Crystal record: Ba3Ru2O7 (I4/mmm)

Ba3Ru2O7 was modelled from Sr3Ru2O7 (I4/mmm) by replacing Sr by Ba.

How was it computed?
PBE: plane-wave DFT (Quantum ESPRESSO), gave the structure
MACE-MPA-0: machine-learned potential, relaxed for itself
r2SCAN: meta-GGA DFT (VASP), at the PBE geometry

Computing times, on virtual CPUs of a shared server
Method | k-points | One run
PBE (Quantum ESPRESSO) | 8×8×8 | 2.9 min on 16 CPUs
r2SCAN (VASP) | 8×8×8 | not given
MACE-MPA-0 | n/a | under 1 s on 1 CPU
One run is the wall time to compute the 12-atom cell from scratch, at fixed geometry with those k-points, plus any analysis of its bands, orbitals and charges, which differs between methods.

The density of states is a broadened average over interpolated bands, and can be 20% or more from the value at the Fermi level itself. PBE often misses the gap of magnetic compounds like this one. The spins were started parallel, and another order may lie lower.

Where are the atoms?
The crystal is tetragonal (I4/mmm). Its primitive cell in fractional coordinates:
a, b, c = 4.068, 4.068, 11.082 Å; α, β, γ = 100.58°, 79.42°, 90°
O 0.905 0.595 0.19
O 0.405 0.095 0.19
O 0.095 0.405 0.81
O 0.595 0.905 0.81
O 0.8111 0.1889 0.3777
O 0 0 0
O 0.1889 0.8111 0.6223
Ba 0.5 0.5 0
Ba 0.6831 0.3169 0.6338
Ba 0.3169 0.6831 0.3662
Ru 0.0949 0.9051 0.8102
Ru 0.9051 0.0949 0.1898

What is known of its stability?
At 0 K, MACE-MPA-0 finds no imaginary vibration in a supercell of 48 atoms.

What does the calculation predict?
Property | PBE | MACE-MPA-0 | r2SCAN
Formation energy (eV/atom) | −1.915 | −2.033 | n/a
Spin moment per atom (μB) | 0.35 | n/a | 0.36
Volume per atom (Å³) | 14.76 | 14.90 | n/a
Bulk modulus (GPa) | n/a | 112 | n/a
Density of states within 0.4 eV of E_F (states/eV per atom) | 0.41 | n/a | 0.26

It has no band gap in PBE, and the states at the Fermi level are mainly Ru d and O p.